Computed properties of Na9Ag3Sb4O16 (P2)

This crystal was derived from Ag3SbO4 (P4122) by replacing 75% of the Ag by Na in an ordered pattern.

Method
We optimised the atoms and lattice with plane-wave HSE06 in our DFT code, keeping the symmetry. We then ran G0W0@r2SCAN (VASP) on the result.

Computing times, on virtual CPUs of a shared AMD EPYC server
Method | k-points | One run
HSE06 (our DFT code) | 3×3×3 | 1.8 min on 4 CPUs
r2SCAN (our DFT code) | 3×3×3 | 91 s on 2 CPUs
SCAN (VASP) | 3×3×3 | not given
HISS (our DFT code) | 3×3×3 | 3.7 min on 4 CPUs
G0W0@r2SCAN (VASP) | 2×2×1 | not given
evGW0@PBEsol (VASP) | 2×2×1 | not given
One run is the wall time to compute the 32-atom cell from scratch, at fixed geometry with those k-points, plus any analysis of its bands, orbitals and charges, which differs between methods. Semilocal runs correct the energies, forces and stresses of HISS (our DFT code) for a coarse k-mesh, and a single run's time leaves them out.

The G0W0@r2SCAN gap is rough, as its basis and k-mesh aren't fully converged. Spin-orbit coupling is left out of the properties listed below, though the crystal holds Sb.

Structure
The crystal is monoclinic, P2 (No. 3), with a = 6.832 Å, b = 6.683 Å, c = 9.052 Å, β = 90.0°. Its sites are O 2e (0.072, 0.288, 0.732), 2e (0.300, 0.062, 0.013), 2e (0.068, 0.707, 0.764), 2e (0.302, 0.941, 0.488), 2e (0.705, 0.490, 0.026), 2e (0.512, 0.294, 0.224), 2e (0.301, 0.512, 0.526), 2e (0.512, 0.709, 0.274); Ag 1a (0, 0.192, 0), 1b (0, 0.809, 1/2), 1b (0, 0.254, 1/2); Na 2e (0.739, 0.999, 0.251), 1a (0, 0.719, 0), 2e (0.231, 0.005, 0.252), 1c (1/2, 0.777, 0), 2e (0.218, 0.500, 0.257), 1d (1/2, 0.225, 1/2); Sb 1c (1/2, 0.268, 0), 2e (0.734, 0.502, 0.251), 1d (1/2, 0.736, 1/2).

Stability
At 0 K, the machine-learned potential SevenNet-0 finds no imaginary vibration at the zone centre.

Properties
Property | HSE06 | G0W0@r2SCAN
Band gap (eV) | 2.17 | 2.47
Formation energy (eV/atom) | −1.403 | n/a
Volume per atom (Å³) | 12.92 | n/a
Harmonic-mean electron mass (m_e) | 0.379 | n/a

In HSE06 the gap is indirect. The self-consistent evGW0@PBEsol in the program VASP gives a band gap of 2.46 eV. PBEsol in our DFT code disagrees on the band gap, giving 0.63 eV. Local-orbital PBEsol in the program SIESTA disagrees on the band gap, giving 0.73 eV.